Relaxed structures: In2Ga2Se3Te

Biaxial strain was applied to In2Ga2Se3Te in the (0001) plane. Positive strain is tensile. The atoms and the rest of the lattice relaxed, so that the only stress is the imposed one.

In2Ga2Se3Te (P3m1), relaxed in r2SCAN+D3(BJ) (VASP):
{"group": "P3m1", "cell": {"a": 3.967, "c": 16.758}, "sites": [["Ga", "1a", 0, 0, 0.1706], ["Ga", "1c", "2/3", "1/3", 0.8258], ["In", "1a", 0, 0, 0.3267], ["In", "1c", "2/3", "1/3", 0.6703], ["Se", "1a", 0, 0, 0.593], ["Se", "1c", "2/3", "1/3", 0.1064], ["Se", "1c", "2/3", "1/3", 0.4035], ["Te", "1a", 0, 0, 0.9037]]}

In2Ga2Se3Te (P3m1), relaxed in PBE+D3(BJ) (GPAW):
{"group": "P3m1", "cell": {"a": 3.974, "c": 16.527}, "sites": [["Ga", "1a", 0, 0, 0.1691], ["Ga", "1c", "2/3", "1/3", 0.8273], ["In", "1a", 0, 0, 0.3276], ["In", "1c", "2/3", "1/3", 0.6694], ["Se", "1a", 0, 0, 0.5898], ["Se", "1c", "2/3", "1/3", 0.1021], ["Se", "1c", "2/3", "1/3", 0.4068], ["Te", "1a", 0, 0, 0.9079]]}

In2Ga2Se3Te (P3m1), -0.8% biaxial strain in the (0001) plane, relaxed in r2SCAN+D3(BJ) (VASP):
{"group": "P3m1", "cell": {"a": 3.935, "c": 16.829}, "sites": [["Ga", "1a", 0, 0, 0.1705], ["Ga", "1c", "2/3", "1/3", 0.8258], ["In", "1a", 0, 0, 0.3258], ["In", "1c", "2/3", "1/3", 0.6711], ["Se", "1a", 0, 0, 0.5931], ["Se", "1c", "2/3", "1/3", 0.1058], ["Se", "1c", "2/3", "1/3", 0.4035], ["Te", "1a", 0, 0, 0.9043]]}

In2Ga2Se3Te (P3m1), -0.8% biaxial strain in the (0001) plane, relaxed in PBE+D3(BJ) (GPAW):
{"group": "P3m1", "cell": {"a": 3.943, "c": 16.6}, "sites": [["Ga", "1a", 0, 0, 0.1694], ["Ga", "1c", "2/3", "1/3", 0.827], ["In", "1a", 0, 0, 0.3271], ["In", "1c", "2/3", "1/3", 0.6699], ["Se", "1a", 0, 0, 0.5896], ["Se", "1c", "2/3", "1/3", 0.1018], ["Se", "1c", "2/3", "1/3", 0.407], ["Te", "1a", 0, 0, 0.9081]]}

In2Ga2Se3Te (P3m1), -1.6% biaxial strain in the (0001) plane, relaxed in r2SCAN+D3(BJ) (VASP):
{"group": "P3m1", "cell": {"a": 3.904, "c": 16.906}, "sites": [["Ga", "1a", 0, 0, 0.1707], ["Ga", "1c", "2/3", "1/3", 0.8256], ["In", "1a", 0, 0, 0.3253], ["In", "1c", "2/3", "1/3", 0.6716], ["Se", "1a", 0, 0, 0.5929], ["Se", "1c", "2/3", "1/3", 0.1056], ["Se", "1c", "2/3", "1/3", 0.4037], ["Te", "1a", 0, 0, 0.9045]]}

In2Ga2Se3Te (P3m1), -1.6% biaxial strain in the (0001) plane, relaxed in PBE+D3(BJ) (GPAW):
{"group": "P3m1", "cell": {"a": 3.911, "c": 16.674}, "sites": [["Ga", "1a", 0, 0, 0.1696], ["Ga", "1c", "2/3", "1/3", 0.8267], ["In", "1a", 0, 0, 0.3266], ["In", "1c", "2/3", "1/3", 0.6705], ["Se", "1a", 0, 0, 0.5895], ["Se", "1c", "2/3", "1/3", 0.1015], ["Se", "1c", "2/3", "1/3", 0.4072], ["Te", "1a", 0, 0, 0.9084]]}

In2Ga2Se3Te (P3m1), -2.4% biaxial strain in the (0001) plane, relaxed in r2SCAN+D3(BJ) (VASP):
{"group": "P3m1", "cell": {"a": 3.872, "c": 16.991}, "sites": [["Ga", "1a", 0, 0, 0.1712], ["Ga", "1c", "2/3", "1/3", 0.8251], ["In", "1a", 0, 0, 0.3249], ["In", "1c", "2/3", "1/3", 0.6721], ["Se", "1a", 0, 0, 0.5927], ["Se", "1c", "2/3", "1/3", 0.1055], ["Se", "1c", "2/3", "1/3", 0.404], ["Te", "1a", 0, 0, 0.9045]]}

In2Ga2Se3Te (P3m1), -2.4% biaxial strain in the (0001) plane, relaxed in PBE+D3(BJ) (GPAW):
{"group": "P3m1", "cell": {"a": 3.879, "c": 16.748}, "sites": [["Ga", "1a", 0, 0, 0.17], ["Ga", "1c", "2/3", "1/3", 0.8264], ["In", "1a", 0, 0, 0.3261], ["In", "1c", "2/3", "1/3", 0.6709], ["Se", "1a", 0, 0, 0.5892], ["Se", "1c", "2/3", "1/3", 0.1013], ["Se", "1c", "2/3", "1/3", 0.4075], ["Te", "1a", 0, 0, 0.9086]]}

In2Ga2Se3Te (P3m1), -2.4% biaxial strain in the (0001) plane, other dimensions held, relaxed in r2SCAN+D3(BJ) (VASP):
{"group": "P3m1", "cell": {"a": 3.872, "c": 16.759}, "sites": [["Ga", "1a", 0, 0, 0.1703], ["Ga", "1c", "2/3", "1/3", 0.8259], ["In", "1a", 0, 0, 0.3258], ["In", "1c", "2/3", "1/3", 0.6712], ["Se", "1a", 0, 0, 0.591], ["Se", "1c", "2/3", "1/3", 0.104], ["Se", "1c", "2/3", "1/3", 0.4056], ["Te", "1a", 0, 0, 0.9062]]}

In2Ga2Se3Te (P3m1), -2.4% biaxial strain in the (0001) plane, other dimensions held, relaxed in PBE+D3(BJ) (GPAW):
{"group": "P3m1", "cell": {"a": 3.879, "c": 16.517}, "sites": [["Ga", "1a", 0, 0, 0.1691], ["Ga", "1c", "2/3", "1/3", 0.8272], ["In", "1a", 0, 0, 0.3269], ["In", "1c", "2/3", "1/3", 0.6701], ["Se", "1a", 0, 0, 0.5875], ["Se", "1c", "2/3", "1/3", 0.0997], ["Se", "1c", "2/3", "1/3", 0.4091], ["Te", "1a", 0, 0, 0.9103]]}
